Relaxed structures: MgZn5S3Se3

In MgZn5S3Se3, every Zn atom was replaced by Cu, Cd or Hg. Each began in the structure of MgZn5S3Se3, and the atoms and the lattice relaxed within its symmetry.

MgZn5S3Se3 (P3m1), relaxed in r2SCAN (VASP):
{"group": "P3m1", "cell": {"a": 3.941, "c": 19.332}, "sites": [["Mg", "1a", 0, 0, 0.6626], ["S", "1b", "1/3", "2/3", 0.6204], ["S", "1c", "2/3", "1/3", 0.2912], ["S", "1c", "2/3", "1/3", 0.9619], ["Se", "1a", 0, 0, 0.4547], ["Se", "1a", 0, 0, 0.7959], ["Se", "1b", "1/3", "2/3", 0.1258], ["Zn", "1a", 0, 0, 0.3275], ["Zn", "1b", "1/3", "2/3", 0.4997], ["Zn", "1b", "1/3", "2/3", 0.9984], ["Zn", "1c", "2/3", "1/3", 0.1704], ["Zn", "1c", "2/3", "1/3", 0.8413]]}

MgCu5S3Se3 (P3m1), relaxed in PBEsol (VASP):
{"group": "P3m1", "cell": {"a": 3.759, "c": 18.79}, "sites": [["Cu", "1a", 0, 0, 0.3208], ["Cu", "1b", "1/3", "2/3", 0.4951], ["Cu", "1b", "1/3", "2/3", 0.9986], ["Cu", "1c", "2/3", "1/3", 0.1741], ["Cu", "1c", "2/3", "1/3", 0.8499], ["Mg", "1a", 0, 0, 0.6647], ["S", "1b", "1/3", "2/3", 0.6135], ["S", "1c", "2/3", "1/3", 0.291], ["S", "1c", "2/3", "1/3", 0.9679], ["Se", "1a", 0, 0, 0.4466], ["Se", "1a", 0, 0, 0.8025], ["Se", "1b", "1/3", "2/3", 0.1254]]}

MgHg5S3Se3 (P3m1), relaxed in r2SCAN (VASP):
{"group": "P3m1", "cell": {"a": 4.256, "c": 20.857}, "sites": [["Hg", "1a", 0, 0, 0.332], ["Hg", "1b", "1/3", "2/3", 0.5095], ["Hg", "1b", "1/3", "2/3", 0.9936], ["Hg", "1c", "2/3", "1/3", 0.1705], ["Hg", "1c", "2/3", "1/3", 0.8325], ["Mg", "1a", 0, 0, 0.6612], ["S", "1b", "1/3", "2/3", 0.6331], ["S", "1c", "2/3", "1/3", 0.2935], ["S", "1c", "2/3", "1/3", 0.9554], ["Se", "1a", 0, 0, 0.461], ["Se", "1a", 0, 0, 0.785], ["Se", "1b", "1/3", "2/3", 0.1227]]}

MgHg5S3Se3 (P3m1), relaxed in PBEsol (VASP):
{"group": "P3m1", "cell": {"a": 4.232, "c": 20.665}, "sites": [["Hg", "1a", 0, 0, 0.3317], ["Hg", "1b", "1/3", "2/3", 0.5092], ["Hg", "1b", "1/3", "2/3", 0.9935], ["Hg", "1c", "2/3", "1/3", 0.1705], ["Hg", "1c", "2/3", "1/3", 0.8328], ["Mg", "1a", 0, 0, 0.6606], ["S", "1b", "1/3", "2/3", 0.6327], ["S", "1c", "2/3", "1/3", 0.2937], ["S", "1c", "2/3", "1/3", 0.9559], ["Se", "1a", 0, 0, 0.4608], ["Se", "1a", 0, 0, 0.7857], ["Se", "1b", "1/3", "2/3", 0.1229]]}
